Crystal record: LaBiTiAlO6 (R3)

LaBiTiAlO6 was derived from La2RuAlO6 (R-3; itself made from LaAlO3 by substitution) by replacing 50% of the La by Bi in an ordered pattern, then replacing Ru by Ti.

Method
We optimised the atoms and lattice with plane-wave r2SCAN in our DFT code, keeping the symmetry. For comparison we relaxed it with the hybrid HSE06 (our DFT code) and PBEsol (our DFT code).

Computing times, on virtual CPUs of a shared AMD EPYC server
Method | k-points | One run
r2SCAN (our DFT code) | 7×7×7 | 1.8 min on 1 CPU
PBEsol (our DFT code) | 7×7×7 | 84 s on 1 CPU
TPSS (VASP) | 7×7×7 | not given
HSE03 (our DFT code) | 7×7×7 | 70 s on 8 CPUs
HSE06 (our DFT code) | 7×7×7 | 71 s on 8 CPUs
HSE06 (VASP) | 6×6×6 | not given
PBEsol+DMFT (w2dynamics) | 8×8×8 | not given
One run is the wall time to compute the 10-atom cell from scratch, at fixed geometry with those k-points, plus any analysis of its bands, orbitals and charges, which differs between methods. HSE06 (VASP) takes its exact exchange from every second k-point along each axis. DMFT's k-points and times are for primitive cells, which can have fewer atoms, and one run covers its bands and all the iterations of its loop.

Spin-orbit coupling is left out of the properties listed below, though the crystal holds Bi. The density of states is a broadened average over interpolated bands, and can be 20% or more from the value at the Fermi level itself. The spins were started parallel, and another order may lie lower.

Structure
The crystal is trigonal (R3). Its primitive cell in extended XYZ format, in Å:
10
Lattice="2.7854 1.6082 4.3576 -2.7854 1.6082 4.3576 0 -3.2164 4.3576" pbc="T T T"
O 1.513 -0.456 7.599
O -1.151 -1.082 7.599
O -0.361 1.538 7.599
O -1.453 0.446 5.355
O 0.34 -1.481 5.355
O 1.112 1.035 5.355
Al 0 0 6.568
Ti 0 0 13.072
Bi 0 0 3.53
La 0 0 9.865

Properties
Property | r2SCAN | HSE06 | PBEsol
Band gap (eV) | 0.29 | 1.74 | 0.00
Formation energy (eV/atom) | −2.883 | −2.742 | −2.720
Spin moment per atom (μB) | 0.10 | 0.10 | 0.05
Volume per atom (Å³) | 11.71 | 11.68 | 11.44
Bulk modulus (GPa) | n/a | n/a | 187
Density of states at E_F (states/eV per atom) | n/a | n/a | 0.43

The r2SCAN gap is so narrow that the bands may be crossed or inverted. TPSS in the program VASP disagrees on the density of states at E_F, giving 0.13 states/eV per atom. Dynamical mean-field theory (PBEsol+DMFT in w2dynamics; U = 4.6 eV and J = 0.57 eV on Ti d; a static U of 8 eV on O p; no 4f states) describes the paramagnet at 600 K. Such results depend on U and J, and a gap is typically 0.6 eV off. The paramagnet is an insulator, whose states are 82% Ti d just below the gap and 77% just above. It has a gap of about 0.8 eV and unscreened d moments of up to 0.9 μB.

Stability
At 0 K, r2SCAN finds no imaginary vibration at the zone centre.